Relaxed structures: Cu2InAlO4

Shear strain was applied to Cu2InAlO4 between [001] and [010]. The strain is the decrease of the right angle between them, in hundredths of a radian. Indices refer to the conventional cell of the ordered crystal (C2/m). On the hexagonal axes of the simpler crystal in which Al and In aren't told apart, [001] is of the type <10-10> and [010] is of the type <11-20>. Only the atoms relaxed in the strained cells.

Cu2InAlO4 (C2/m), +1.5% shear strain between [001] and [010], relaxed in PBEsol (VASP):
{"group": "P-1", "cell": {"a": 3.054, "b": 5.426, "c": 5.955, "alpha": 97.76, "beta": 104.73, "gamma": 90.86}, "sites": [["Al", "1c", 0, 0.5, 0], ["Cu", "2i", 0.2502, 0.2887, 0.504], ["In", "1d", 0.5, 0, 0], ["O", "2i", 0.0908, 0.2313, 0.1806], ["O", "2i", 0.4116, 0.3321, 0.8263]]}

Cu2InAlO4 (C2/m), +3% shear strain between [001] and [010], relaxed in PBEsol (VASP):
{"group": "P-1", "cell": {"a": 3.054, "b": 5.426, "c": 5.952, "alpha": 97.54, "beta": 104.62, "gamma": 91.72}, "sites": [["Al", "1c", 0, 0.5, 0], ["Cu", "2i", 0.2485, 0.2885, 0.5041], ["In", "1d", 0.5, 0, 0], ["O", "2i", 0.0913, 0.2314, 0.1807], ["O", "2i", 0.4101, 0.332, 0.8264]]}

Cu2InAlO4 (C2/m), +4.5% shear strain between [001] and [010], relaxed in PBEsol (VASP):
{"group": "P-1", "cell": {"a": 3.054, "b": 5.427, "c": 5.948, "alpha": 97.32, "beta": 104.51, "gamma": 92.58}, "sites": [["Al", "1c", 0, 0.5, 0], ["Cu", "2i", 0.247, 0.2882, 0.5042], ["In", "1d", 0.5, 0, 0], ["O", "2i", 0.0918, 0.2316, 0.1809], ["O", "2i", 0.4086, 0.3318, 0.8264]]}
